Relaxed structures: IrCu

In IrCu, every Cu atom was replaced by Ag, Pt or Au. Each began in the structure of IrCu, and the atoms and the lattice relaxed within its symmetry.

IrAg (P-6m2), relaxed in PBEsol (our DFT code):
{"group": "P-6m2", "cell": {"a": 2.718, "c": 4.759}, "sites": [["Ag", "1f", "2/3", "1/3", 0.5], ["Ir", "1c", "1/3", "2/3", 0]]}

IrAg (P-6m2), relaxed in r2SCAN (our DFT code):
{"group": "P-6m2", "cell": {"a": 2.729, "c": 4.83}, "sites": [["Ag", "1f", "2/3", "1/3", 0.5], ["Ir", "1c", "1/3", "2/3", 0]]}

IrPt (P-6m2), relaxed in PBEsol (our DFT code):
{"group": "P-6m2", "cell": {"a": 2.741, "c": 4.494}, "sites": [["Ir", "1c", "1/3", "2/3", 0], ["Pt", "1f", "2/3", "1/3", 0.5]]}

IrPt (P-6m2), relaxed in r2SCAN (our DFT code):
{"group": "P-6m2", "cell": {"a": 2.752, "c": 4.519}, "sites": [["Ir", "1c", "1/3", "2/3", 0], ["Pt", "1f", "2/3", "1/3", 0.5]]}

IrPt (P-6m2), relaxed in PBE (CP2K):
{"group": "P-6m2", "cell": {"a": 2.77, "c": 4.545}, "sites": [["Ir", "1c", "1/3", "2/3", 0], ["Pt", "1f", "2/3", "1/3", 0.5]]}

IrAu (P-6m2), spin-polarized, relaxed in PBEsol (our DFT code):
{"group": "P-6m2", "cell": {"a": 2.76, "c": 4.709}, "sites": [["Au", "1f", "2/3", "1/3", 0.5], ["Ir", "1c", "1/3", "2/3", 0]]}

IrAu (P-6m2), spin-polarized, relaxed in r2SCAN (our DFT code):
{"group": "P-6m2", "cell": {"a": 2.771, "c": 4.773}, "sites": [["Au", "1f", "2/3", "1/3", 0.5], ["Ir", "1c", "1/3", "2/3", 0]]}

IrAu (P-6m2), spin-polarized, relaxed in PBE (CP2K):
{"group": "P-6m2", "cell": {"a": 2.791, "c": 4.775}, "sites": [["Au", "1f", "2/3", "1/3", 0.5], ["Ir", "1c", "1/3", "2/3", 0]]}

IrAg (P-6m2), held on the lattice of IrCu, relaxed in PBEsol (our DFT code):
{"group": "P-6m2", "cell": {"a": 2.653, "c": 4.27}, "sites": [["Ag", "1f", "2/3", "1/3", 0.5], ["Ir", "1c", "1/3", "2/3", 0]]}

IrAg (P-6m2), held on the lattice of IrCu, relaxed in r2SCAN (our DFT code):
{"group": "P-6m2", "cell": {"a": 2.664, "c": 4.288}, "sites": [["Ag", "1f", "2/3", "1/3", 0.5], ["Ir", "1c", "1/3", "2/3", 0]]}

IrAg (P-6m2), held on the lattice of IrCu, relaxed in PBE (CP2K):
{"group": "P-6m2", "cell": {"a": 2.681, "c": 4.349}, "sites": [["Ag", "1f", "2/3", "1/3", 0.5], ["Ir", "1c", "1/3", "2/3", 0]]}
